Tetragonal TaNbPd2 from first principles

The starting structure is a calculated one from the Alexandria database (agm001248774).

Method
The geometry is from r2SCAN (our DFT code, 500 eV cutoff) under symmetry constraints. Values from PBEsol (our DFT code) follow a separate relaxation.

Computing times, on virtual CPUs of a shared AMD EPYC server
Method | k-points | One run
r2SCAN (our DFT code) | 9×9×9 | 28 s on 1 CPU
PBEsol (our DFT code) | 9×9×9 | 20 s on 1 CPU
MS0 (VASP) | 9×9×9 | not given
TPSS (VASP) | 9×9×9 | not given
HSE06 (our DFT code) | 7×7×7 | 48 s on 2 CPUs
HSE12s (our DFT code) | 7×7×7 | 46 s on 2 CPUs
One run is the wall time to compute the 4-atom cell from scratch, at fixed geometry with those k-points, plus any analysis of its bands, orbitals and charges, which differs between methods.

The plasma energy is the unscreened one, from the bands' slopes on the Fermi surface, which was sampled on a fine grid of its own, and not on the k-mesh. It is not the plasmon's energy, which is shifted by transitions between bands. Among metals that have been measured, Drude fits to optical data mostly come within 10% of such values for simple and noble metals. They are up to about 40% lower for transition metals and their compounds, and lower still for strongly correlated ones. The mean over directions is a root mean square. Spin-orbit coupling can matter with Ta: in tests on metals with 5d elements, it lowered the plasma energy by 5% typically and 17% at most. The resistivity is only the part that phonons cause in a perfect, ordered crystal, by the Boltzmann equation with harmonic phonons and no thermal expansion. In tests, half of 74 compounds measured 1.1 to 2 times r2SCAN's value, or 1.2 to 2.1 times PBEsol's, in part from their defects. A quarter measured more, carbides often several times as much, and a few about a third less than was computed. Spin-orbit coupling is left out, and can matter with Ta: in tests with Ta, W, Re, Ir and Pt, leaving it out put the resistivity 4 to 36% low. The mean over directions is the inverse of the mean conductivity, and is near a polycrystal's value.

Properties
Formation energy (eV/atom): r2SCAN gives −0.294, PBEsol gives −0.332
Volume per atom (Å³): r2SCAN gives 16.08, PBEsol gives 15.76
Resistivity from phonons at 300 K (mean over directions), in μΩ cm: r2SCAN gives 15.8, PBEsol gives 14.0
Drude plasma energy (mean over directions), in eV: r2SCAN gives 6.43, PBEsol gives 6.42

It has no band gap in r2SCAN, and the states at the Fermi level are mainly Nb d, Ta d and Pd d. It has none in HSE06 or HSE12s either.

Stability
At 0 K, r2SCAN finds no imaginary vibration in a supercell of 108 atoms.

Structure
data_TaNbPd2
_symmetry_space_group_name_H-M 'P4/mmm'
_symmetry_Int_Tables_number 123
_cell_length_a 3.958
_cell_length_b 3.958
_cell_length_c 4.104
_cell_angle_alpha 90
_cell_angle_beta 90
_cell_angle_gamma 90
loop_
_atom_site_label
_atom_site_fract_x
_atom_site_fract_y
_atom_site_fract_z
Nb1 0.5 0.5 0
Pd1 0 0.5 0.5
Ta1 0 0 0